Trigonal BiGaCS from first principles

This crystal was derived from InGaCTe (R3m; itself made from GaAs by substitution) by replacing Te by S, then replacing In by Bi.

Method
Structure relaxed by PBEsol in the program VASP. Also run on that structure: r2SCAN (GPAW). Relaxed separately: the machine-learned potential PET-OMat-S+D3(BJ).

Computing times, on virtual CPUs of a shared server
Method | k-points | One run
PBEsol (VASP) | 8×8×8 | not given
r2SCAN (GPAW) | 8×8×8 | 6.7 min on 4 CPUs
PET-OMat-S+D3(BJ) | n/a | under 1 s on 1 CPU
One run is the wall time to compute the 4-atom cell from scratch, at fixed geometry with those k-points, plus any analysis of its bands, orbitals and charges, which differs between methods.

The cell's proportions changed by 37% as it relaxed. Spin-orbit coupling is left out of the properties listed below, though the crystal holds Bi. The formation energy's elemental references include diamond-cubic C and the S8 molecule. In PBEsol, the valence edge lies off the points of symmetry and was only roughly located, which at times puts the hole mass 10% or more off.

Properties
Band gap (eV): PBEsol gives 1.46, r2SCAN gives 1.77
Formation energy (eV/atom): PBEsol gives 0.202, PET-OMat-S+D3(BJ) gives 0.186
Volume per atom (Å³): PBEsol gives 22.73, PET-OMat-S+D3(BJ) gives 22.08
Harmonic-mean electron mass (m_e): PBEsol gives 0.426
Harmonic-mean hole mass (m_e): PBEsol gives 0.79
Highest TO phonon at Γ (cm⁻¹): PBEsol gives 757, PET-OMat-S+D3(BJ) gives 764

In PBEsol the gap is indirect; the valence edge is mainly C p and S p. PBE in the program GPAW disagrees on the volume per atom, giving 24.63 Å³.

Stability
At 0 K, PBEsol finds almost no stiffness against one strain, though PBEsol in the program GPAW finds no imaginary vibration at the zone centre. In PBEsol it is unstable against its elements.

Structure
data_BiGaCS
_symmetry_space_group_name_H-M 'R3m'
_symmetry_Int_Tables_number 160
_cell_length_a 3.573
_cell_length_b 3.573
_cell_length_c 24.667
_cell_angle_alpha 90
_cell_angle_beta 90
_cell_angle_gamma 120
loop_
_atom_site_label
_atom_site_fract_x
_atom_site_fract_y
_atom_site_fract_z
C1 0 0 0.1019
Ga1 0 0 0.0236
Bi1 0 0 0.4779
S1 0 0 0.6467